Relaxed structures: HfSnS2Se2

In HfSnS2Se2, one S atom in 8 (next to 3 Hf) was replaced by P, Sb or I. All runs used one cell of 24 atoms, in which the atoms and the lattice relaxed.

HfSnS2Se2 (P3m1), relaxed in r2SCAN+D3(BJ):
{"group": "P3m1", "cell": {"a": 3.716, "c": 12.151}, "sites": [["Hf", "1a", 0, 0, 0.0115], ["S", "1b", "1/3", "2/3", 0.3713], ["S", "1c", "2/3", "1/3", 0.1242], ["Se", "1b", "1/3", "2/3", 0.88], ["Se", "1c", "2/3", "1/3", 0.6224], ["Sn", "1a", 0, 0, 0.4907]]}

Sb substituting for S (next to 3 Hf) in HfSnS2Se2 (P3m1), 1 in 8, relaxed in r2SCAN+D3(BJ):
{"group": "P3m1", "cell": {"a": 7.477, "c": 12.012}, "sites": [["Hf", "1b", "1/3", "2/3", 0.0112], ["Hf", "3d", 0.3398, 0.1699, 0.0071], ["S", "1c", "2/3", "1/3", 0.3691], ["S", "3d", 0.0007, 0.5004, 0.1223], ["S", "3d", 0.1675, 0.3349, 0.3694], ["Sb", "1a", 0, 0, 0.1621], ["Se", "1a", 0, 0, 0.6214], ["Se", "1c", "2/3", "1/3", 0.8741], ["Se", "3d", 0.166, 0.3319, 0.878], ["Se", "3d", 0.5015, 0.0029, 0.6235], ["Sn", "1b", "1/3", "2/3", 0.4931], ["Sn", "3d", 0.3338, 0.1669, 0.4895]]}

Sb substituting for S (next to 3 Hf) in HfSnS2Se2 (P3m1), 1 in 8, relaxed in PBE+D3(BJ):
{"group": "P3m1", "cell": {"a": 7.454, "c": 11.729}, "sites": [["Hf", "1b", "1/3", "2/3", 0.0119], ["Hf", "3d", 0.3401, 0.1701, 0.0071], ["S", "1c", "2/3", "1/3", 0.3639], ["S", "3d", 0.0008, 0.5004, 0.1263], ["S", "3d", 0.1673, 0.3346, 0.3639], ["Sb", "1a", 0, 0, 0.1687], ["Se", "1a", 0, 0, 0.6263], ["Se", "1c", "2/3", "1/3", 0.8698], ["Se", "3d", 0.1659, 0.3319, 0.8731], ["Se", "3d", 0.5021, 0.0043, 0.6291], ["Sn", "1b", "1/3", "2/3", 0.494], ["Sn", "3d", 0.3338, 0.1669, 0.489]]}

I substituting for S (next to 3 Hf) in HfSnS2Se2 (P3m1), 1 in 8, relaxed in r2SCAN+D3(BJ):
{"group": "P3m1", "cell": {"a": 7.455, "c": 12.427}, "sites": [["Hf", "1b", "1/3", "2/3", 0.0033], ["Hf", "3d", 0.3489, 0.1744, 0.9989], ["I", "1a", 0, 0, 0.153], ["S", "1c", "2/3", "1/3", 0.3785], ["S", "3d", 0.1686, 0.3372, 0.3802], ["S", "3d", 0.501, 0.0019, 0.1135], ["Se", "1a", 0, 0, 0.6243], ["Se", "1c", "2/3", "1/3", 0.8666], ["Se", "3d", 0.1648, 0.3297, 0.8773], ["Se", "3d", 0.5002, 0.0005, 0.6257], ["Sn", "1b", "1/3", "2/3", 0.4988], ["Sn", "3d", 0.334, 0.167, 0.4962]]}

I substituting for S (next to 3 Hf) in HfSnS2Se2 (P3m1), 1 in 8, relaxed in PBE+D3(BJ):
{"group": "P3m1", "cell": {"a": 7.43, "c": 12.162}, "sites": [["Hf", "1b", "1/3", "2/3", 0.0038], ["Hf", "3d", 0.3486, 0.1743, 0.9988], ["I", "1a", 0, 0, 0.156], ["S", "1c", "2/3", "1/3", 0.3737], ["S", "3d", 0.1691, 0.3382, 0.376], ["S", "3d", 0.501, 0.0019, 0.1174], ["Se", "1a", 0, 0, 0.6291], ["Se", "1c", "2/3", "1/3", 0.862], ["Se", "3d", 0.165, 0.3301, 0.8724], ["Se", "3d", 0.5007, 0.0013, 0.6311], ["Sn", "1b", "1/3", "2/3", 0.5], ["Sn", "3d", 0.3341, 0.167, 0.496]]}
